Relaxed structures: Sc2TiN3

In Sc2TiN3, every Ti atom was replaced by Cr, Zr or Hf. Each began in the structure of Sc2TiN3, and the atoms and the lattice relaxed within its symmetry.

Sc2CrN3 (I4/mmm), spin-polarized, not the ground state, relaxed in PBEsol:
{"group": "I4/mmm", "cell": {"a": 3.082, "c": 12.956}, "sites": [["Cr", "2a", 0, 0, 0], ["N", "2b", 0, 0, 0.5], ["N", "4e", 0, 0, 0.1607], ["Sc", "4e", 0, 0, 0.3372]]}

Sc2CrN3 (I4/mmm), spin-polarized, not the ground state, relaxed in HSE06:
{"group": "I4/mmm", "cell": {"a": 3.107, "c": 13.108}, "sites": [["Cr", "2a", 0, 0, 0], ["N", "2b", 0, 0, 0.5], ["N", "4e", 0, 0, 0.1616], ["Sc", "4e", 0, 0, 0.3373]]}

Sc2ZrN3 (I4/mmm), relaxed in r2SCAN:
{"group": "I4/mmm", "cell": {"a": 3.204, "c": 13.545}, "sites": [["N", "2b", 0, 0, 0.5], ["N", "4e", 0, 0, 0.1663], ["Sc", "4e", 0, 0, 0.3308], ["Zr", "2a", 0, 0, 0]]}

Sc2ZrN3 (I4/mmm), relaxed in PBEsol:
{"group": "I4/mmm", "cell": {"a": 3.181, "c": 13.447}, "sites": [["N", "2b", 0, 0, 0.5], ["N", "4e", 0, 0, 0.1664], ["Sc", "4e", 0, 0, 0.331], ["Zr", "2a", 0, 0, 0]]}

Sc2ZrN3 (I4/mmm), relaxed in HSE06:
{"group": "I4/mmm", "cell": {"a": 3.192, "c": 13.505}, "sites": [["N", "2b", 0, 0, 0.5], ["N", "4e", 0, 0, 0.1663], ["Sc", "4e", 0, 0, 0.331], ["Zr", "2a", 0, 0, 0]]}

Sc2HfN3 (I4/mmm), relaxed in PBEsol:
{"group": "I4/mmm", "cell": {"a": 3.166, "c": 13.39}, "sites": [["Hf", "2a", 0, 0, 0], ["N", "2b", 0, 0, 0.5], ["N", "4e", 0, 0, 0.1651], ["Sc", "4e", 0, 0, 0.331]]}

Sc2HfN3 (I4/mmm), relaxed in HSE06:
{"group": "I4/mmm", "cell": {"a": 3.18, "c": 13.454}, "sites": [["Hf", "2a", 0, 0, 0], ["N", "2b", 0, 0, 0.5], ["N", "4e", 0, 0, 0.1652], ["Sc", "4e", 0, 0, 0.3309]]}

Sc2CrN3 (I4/mmm), held on the lattice of Sc2TiN3, spin-polarized, relaxed in r2SCAN:
{"group": "I4/mmm", "cell": {"a": 3.117, "c": 13.167}, "sites": [["Cr", "2a", 0, 0, 0], ["N", "2b", 0, 0, 0.5], ["N", "4e", 0, 0, 0.1615], ["Sc", "4e", 0, 0, 0.3374]]}

Sc2CrN3 (I4/mmm), held on the lattice of Sc2TiN3, spin-polarized, relaxed in PBEsol:
{"group": "I4/mmm", "cell": {"a": 3.095, "c": 13.068}, "sites": [["Cr", "2a", 0, 0, 0], ["N", "2b", 0, 0, 0.5], ["N", "4e", 0, 0, 0.1606], ["Sc", "4e", 0, 0, 0.3376]]}

Sc2CrN3 (I4/mmm), held on the lattice of Sc2TiN3, spin-polarized, relaxed in HSE06:
{"group": "I4/mmm", "cell": {"a": 3.106, "c": 13.118}, "sites": [["Cr", "2a", 0, 0, 0], ["N", "2b", 0, 0, 0.5], ["N", "4e", 0, 0, 0.1616], ["Sc", "4e", 0, 0, 0.3373]]}
